Relaxed structures: Ag2PdO2

Films of Ag2PdO2 were cut with (010) or (100) faces. Each has the bulk's composition, and bare surfaces. The in-plane lattice was held at the bulk's, and all atoms relaxed.

The (010) surface of Ag2PdO2 (Immm), 11.4 Å film, relaxed in r2SCAN (VASP):
25
Lattice="9.9339 0 0 0 3.0141 0 0 0 22.1308" pbc="T T F"
O 3.578 0 6.548
O 6.356 0 6.548
Ag 1.525 1.507 6.504
Pd 4.967 1.507 6.529
Ag 8.409 1.507 6.504
Pd 0 0 8.774
Ag 3.547 0 8.785
Ag 6.387 0 8.785
O 1.375 1.507 8.845
O 8.559 1.507 8.845
O 3.591 0 11.065
O 6.343 0 11.065
Ag 1.426 1.507 11.065
Pd 4.967 1.507 11.065
Ag 8.508 1.507 11.065
Ag 3.547 0 13.346
Ag 6.387 0 13.346
O 1.375 1.507 13.286
O 8.559 1.507 13.286
Pd 0 0 13.357
O 3.578 0 15.583
O 6.356 0 15.583
Ag 1.525 1.507 15.627
Pd 4.967 1.507 15.602
Ag 8.409 1.507 15.627

The (010) surface of Ag2PdO2 (Immm), 11.4 Å film, relaxed in PBE (VASP):
25
Lattice="10.2335 0 0 0 3.0446 0 0 0 22.1308" pbc="T T F"
Ag 1.438 1.522 6.45
Ag 8.796 1.522 6.45
O 3.751 0 6.576
O 6.483 0 6.576
Pd 5.117 1.522 6.575
Pd 0 0 8.794
Ag 3.642 0 8.791
Ag 6.591 0 8.791
O 1.389 1.522 8.844
O 8.844 1.522 8.844
O 3.742 0 11.065
O 6.492 0 11.065
Ag 1.437 1.522 11.065
Pd 5.117 1.522 11.065
Ag 8.796 1.522 11.065
Pd 0 0 13.337
Ag 3.642 0 13.34
Ag 6.591 0 13.34
O 1.389 1.522 13.287
O 8.844 1.522 13.287
O 3.751 0 15.555
O 6.483 0 15.555
Pd 5.117 1.522 15.556
Ag 1.438 1.522 15.681
Ag 8.796 1.522 15.681

The (100) surface of Ag2PdO2 (Immm), 10.7 Å film, relaxed in r2SCAN (VASP):
35
Lattice="4.5558 0 0 0 9.9339 0 0 0 22.1338" pbc="T T F"
Ag 2.278 1.415 6.609
Pd 2.278 4.967 6.619
Ag 2.278 8.519 6.609
O 0 1.483 6.699
O 0 8.451 6.699
Ag 0 3.542 7.809
Ag 0 6.392 7.809
Pd 0 0 8.028
O 2.278 3.528 8.135
O 2.278 6.406 8.135
Ag 2.278 1.439 9.548
Ag 2.278 8.495 9.548
O 0 1.391 9.58
Pd 2.278 4.967 9.572
O 0 8.543 9.58
Pd 0 0 11.067
Ag 0 3.539 11.067
O 2.278 3.588 11.067
O 2.278 6.346 11.067
Ag 0 6.395 11.067
O 0 1.391 12.554
Ag 2.278 1.439 12.586
Pd 2.278 4.967 12.562
O 0 8.543 12.554
Ag 2.278 8.495 12.586
O 2.278 3.528 13.999
O 2.278 6.406 13.999
Pd 0 0 14.105
Ag 0 3.542 14.324
Ag 0 6.392 14.324
O 0 1.483 15.435
O 0 8.451 15.435
Ag 2.278 1.415 15.524
Pd 2.278 4.967 15.514
Ag 2.278 8.519 15.524

The (100) surface of Ag2PdO2 (Immm), 10.7 Å film, relaxed in PBE (VASP):
35
Lattice="4.5654 0 0 0 10.2335 0 0 0 22.1338" pbc="T T F"
Ag 2.283 1.439 6.579
Pd 2.283 5.117 6.595
Ag 2.283 8.794 6.579
O 0 1.496 6.663
O 0 8.738 6.663
Ag 0 3.658 7.676
Ag 0 6.576 7.676
Pd 0 0 8
O 2.283 3.659 8.124
O 2.283 6.574 8.124
Ag 2.283 1.482 9.537
Ag 2.283 8.751 9.537
O 0 1.389 9.567
Pd 2.283 5.117 9.559
O 0 8.844 9.567
Pd 0 0 11.067
Ag 0 3.666 11.067
O 2.283 3.73 11.067
O 2.283 6.504 11.067
Ag 0 6.567 11.067
O 0 1.389 12.567
Ag 2.283 1.482 12.597
Pd 2.283 5.117 12.575
O 0 8.844 12.567
Ag 2.283 8.751 12.597
O 2.283 3.659 14.009
O 2.283 6.574 14.009
Pd 0 0 14.134
Ag 0 3.658 14.457
Ag 0 6.576 14.457
O 0 1.496 15.47
Pd 2.283 5.117 15.538
O 0 8.738 15.47
Ag 2.283 1.439 15.554
Ag 2.283 8.794 15.554
